Relaxed structures: InGaZnO4

In InGaZnO4, one In atom in 4 was replaced by Cr or Nb. All runs used one cell of 28 atoms, in which the atoms and the lattice relaxed.

InGaZnO4 (R3m), relaxed in r2SCAN0 (our DFT code):
{"group": "R3m", "cell": {"a": 3.286, "c": 25.605}, "sites": [["Ga", "3a", 0, 0, 0.5686], ["In", "3a", 0, 0, 0.7848], ["O", "3a", 0, 0, 0.0771], ["O", "3a", 0, 0, 0.4929], ["O", "3a", 0, 0, 0.6449], ["O", "3a", 0, 0, 0.9025], ["Zn", "3a", 0, 0, 0.0005]]}

Cr substituting for In in InGaZnO4 (R3m), 1 in 4, spin-polarized, relaxed in r2SCAN (our DFT code):
{"group": "R3m", "cell": {"a": 6.554, "c": 25.663}, "sites": [["Cr", "3a", 0, 0, 0.2152], ["Ga", "3a", 0, 0, 0.4323], ["Ga", "9b", 0.1675, 0.335, 0.7651], ["In", "9b", 0.1671, 0.3342, 0.5483], ["O", "3a", 0, 0, 0.0935], ["O", "3a", 0, 0, 0.3567], ["O", "3a", 0, 0, 0.5083], ["O", "3a", 0, 0, 0.9228], ["O", "9b", 0.0048, 0.5024, 0.3544], ["O", "9b", 0.0207, 0.5104, 0.9215], ["O", "9b", 0.1677, 0.3354, 0.4334], ["O", "9b", 0.1778, 0.3555, 0.8416], ["Zn", "3a", 0, 0, 0.0001], ["Zn", "9b", 0.0034, 0.5017, 0.9976]]}

Cr substituting for In in InGaZnO4 (R3m), 1 in 4, spin-polarized, relaxed in PBEsol (our DFT code):
{"group": "R3m", "cell": {"a": 6.562, "c": 25.612}, "sites": [["Cr", "3a", 0, 0, 0.7847], ["Ga", "3a", 0, 0, 0.5677], ["Ga", "9b", 0.0017, 0.5009, 0.5682], ["In", "9b", 0.001, 0.5005, 0.785], ["O", "3a", 0, 0, 0.077], ["O", "3a", 0, 0, 0.4915], ["O", "3a", 0, 0, 0.6434], ["O", "3a", 0, 0, 0.9073], ["O", "9b", 0.0023, 0.5012, 0.8996], ["O", "9b", 0.025, 0.5125, 0.4915], ["O", "9b", 0.1694, 0.3389, 0.9793], ["O", "9b", 0.1782, 0.3565, 0.4121], ["Zn", "3a", 0, 0, 0.9996], ["Zn", "9b", 0.1685, 0.3369, 0.3359]]}

Cr substituting for In in InGaZnO4 (R3m), 1 in 4, spin-polarized, relaxed in optPBE-vdW (VASP):
{"group": "R3m", "cell": {"a": 6.656, "c": 26.092}, "sites": [["Cr", "3a", 0, 0, 0.2151], ["Ga", "3a", 0, 0, 0.4323], ["Ga", "9b", 0.1676, 0.3352, 0.7653], ["In", "9b", 0.1671, 0.3343, 0.5481], ["O", "3a", 0, 0, 0.0933], ["O", "3a", 0, 0, 0.3568], ["O", "3a", 0, 0, 0.5084], ["O", "3a", 0, 0, 0.9226], ["O", "9b", 0.0051, 0.5026, 0.3544], ["O", "9b", 0.0225, 0.5113, 0.9212], ["O", "9b", 0.1678, 0.3356, 0.4339], ["O", "9b", 0.1788, 0.3577, 0.8418], ["Zn", "3a", 0, 0, 0], ["Zn", "9b", 0.0034, 0.5017, 0.9973]]}

Cr substituting for In in InGaZnO4 (R3m), 1 in 4, spin-polarized, relaxed in r2SCAN+rVV10 (our DFT code):
{"group": "R3m", "cell": {"a": 6.538, "c": 25.592}, "sites": [["Cr", "3a", 0, 0, 0.7848], ["Ga", "3a", 0, 0, 0.5677], ["Ga", "9b", 0.0017, 0.5008, 0.5682], ["In", "9b", 0.0009, 0.5004, 0.785], ["O", "3a", 0, 0, 0.0771], ["O", "3a", 0, 0, 0.4917], ["O", "3a", 0, 0, 0.6433], ["O", "3a", 0, 0, 0.9066], ["O", "9b", 0.0021, 0.5011, 0.8999], ["O", "9b", 0.0224, 0.5112, 0.4918], ["O", "9b", 0.1691, 0.3382, 0.979], ["O", "9b", 0.1771, 0.3542, 0.4119], ["Zn", "3a", 0, 0, 0.9999], ["Zn", "9b", 0.1684, 0.3367, 0.3357]]}

Cr substituting for In in InGaZnO4 (R3m), 1 in 4, spin-polarized, relaxed in HSE06 (our DFT code):
{"group": "R3m", "cell": {"a": 6.553, "c": 25.694}, "sites": [["Cr", "3a", 0, 0, 0.215], ["Ga", "3a", 0, 0, 0.4323], ["Ga", "9b", 0.1675, 0.3351, 0.7653], ["In", "9b", 0.1671, 0.3341, 0.5481], ["O", "3a", 0, 0, 0.094], ["O", "3a", 0, 0, 0.3568], ["O", "3a", 0, 0, 0.5084], ["O", "3a", 0, 0, 0.9223], ["O", "9b", 0.0043, 0.5022, 0.3546], ["O", "9b", 0.0203, 0.5101, 0.9211], ["O", "9b", 0.1677, 0.3353, 0.4335], ["O", "9b", 0.1775, 0.355, 0.8417], ["Zn", "3a", 0, 0, 0], ["Zn", "9b", 0.0032, 0.5016, 0.9976]]}

Cr substituting for In in InGaZnO4 (R3m), 1 in 4, spin-polarized, relaxed in r2SCAN0 (our DFT code):
{"group": "R3m", "cell": {"a": 6.507, "c": 25.518}, "sites": [["Cr", "3a", 0, 0, 0.2151], ["Ga", "3a", 0, 0, 0.4323], ["Ga", "9b", 0.1675, 0.335, 0.7652], ["In", "9b", 0.167, 0.3341, 0.5482], ["O", "3a", 0, 0, 0.094], ["O", "3a", 0, 0, 0.3568], ["O", "3a", 0, 0, 0.5083], ["O", "3a", 0, 0, 0.9225], ["O", "9b", 0.0042, 0.5021, 0.3546], ["O", "9b", 0.0196, 0.5098, 0.9213], ["O", "9b", 0.1676, 0.3353, 0.4333], ["O", "9b", 0.1771, 0.3542, 0.8415], ["Zn", "3a", 0, 0, 0], ["Zn", "9b", 0.0032, 0.5016, 0.9977]]}

Nb substituting for In in InGaZnO4 (R3m), 1 in 4, spin-polarized, relaxed in r2SCAN (our DFT code):
{"group": "R3m", "cell": {"a": 6.64, "c": 25.738}, "sites": [["Ga", "3a", 0, 0, 0.568], ["Ga", "9b", 0.0011, 0.5006, 0.5693], ["In", "9b", 0.0007, 0.5004, 0.7852], ["Nb", "3a", 0, 0, 0.7835], ["O", "3a", 0, 0, 0.0778], ["O", "3a", 0, 0, 0.4918], ["O", "3a", 0, 0, 0.644], ["O", "3a", 0, 0, 0.9056], ["O", "9b", 0.0022, 0.5011, 0.9007], ["O", "9b", 0.0153, 0.5076, 0.492], ["O", "9b", 0.1681, 0.3362, 0.9794], ["O", "9b", 0.1723, 0.3446, 0.411], ["Zn", "3a", 0, 0, 0.0002], ["Zn", "9b", 0.1676, 0.3352, 0.3338]]}

Nb substituting for In in InGaZnO4 (R3m), 1 in 4, spin-polarized, relaxed in PBEsol (our DFT code):
{"group": "R3m", "cell": {"a": 6.647, "c": 25.779}, "sites": [["Ga", "3a", 0, 0, 0.5677], ["Ga", "9b", 0.0011, 0.5006, 0.5697], ["In", "9b", 0.0013, 0.5006, 0.7851], ["Nb", "3a", 0, 0, 0.7837], ["O", "3a", 0, 0, 0.0778], ["O", "3a", 0, 0, 0.4911], ["O", "3a", 0, 0, 0.6436], ["O", "3a", 0, 0, 0.9069], ["O", "9b", 0.0029, 0.5014, 0.9], ["O", "9b", 0.0232, 0.5116, 0.492], ["O", "9b", 0.1687, 0.3374, 0.98], ["O", "9b", 0.177, 0.354, 0.4108], ["Zn", "3a", 0, 0, 0.0002], ["Zn", "9b", 0.1681, 0.3361, 0.3338]]}

Nb substituting for In in InGaZnO4 (R3m), 1 in 4, spin-polarized, relaxed in optPBE-vdW (VASP):
{"group": "R3m", "cell": {"a": 6.741, "c": 26.288}, "sites": [["Ga", "3a", 0, 0, 0.5675], ["Ga", "9b", 0.0014, 0.5007, 0.5697], ["In", "9b", 0.0012, 0.5006, 0.7854], ["Nb", "3a", 0, 0, 0.784], ["O", "3a", 0, 0, 0.0782], ["O", "3a", 0, 0, 0.491], ["O", "3a", 0, 0, 0.6431], ["O", "3a", 0, 0, 0.907], ["O", "9b", 0.0033, 0.5016, 0.8995], ["O", "9b", 0.0257, 0.5128, 0.492], ["O", "9b", 0.1688, 0.3375, 0.9797], ["O", "9b", 0.1779, 0.3558, 0.411], ["Zn", "3a", 0, 0, 0.0006], ["Zn", "9b", 0.1681, 0.3362, 0.3342]]}

Nb substituting for In in InGaZnO4 (R3m), 1 in 4, spin-polarized, relaxed in r2SCAN+rVV10 (our DFT code):
{"group": "R3m", "cell": {"a": 6.624, "c": 25.658}, "sites": [["Ga", "3a", 0, 0, 0.5681], ["Ga", "9b", 0.0012, 0.5006, 0.5693], ["In", "9b", 0.0008, 0.5004, 0.7852], ["Nb", "3a", 0, 0, 0.7834], ["O", "3a", 0, 0, 0.0778], ["O", "3a", 0, 0, 0.4918], ["O", "3a", 0, 0, 0.644], ["O", "3a", 0, 0, 0.9056], ["O", "9b", 0.0022, 0.5011, 0.9006], ["O", "9b", 0.0152, 0.5076, 0.4921], ["O", "9b", 0.1681, 0.3362, 0.9795], ["O", "9b", 0.172, 0.344, 0.4109], ["Zn", "3a", 0, 0, 0.0003], ["Zn", "9b", 0.1676, 0.3352, 0.3338]]}
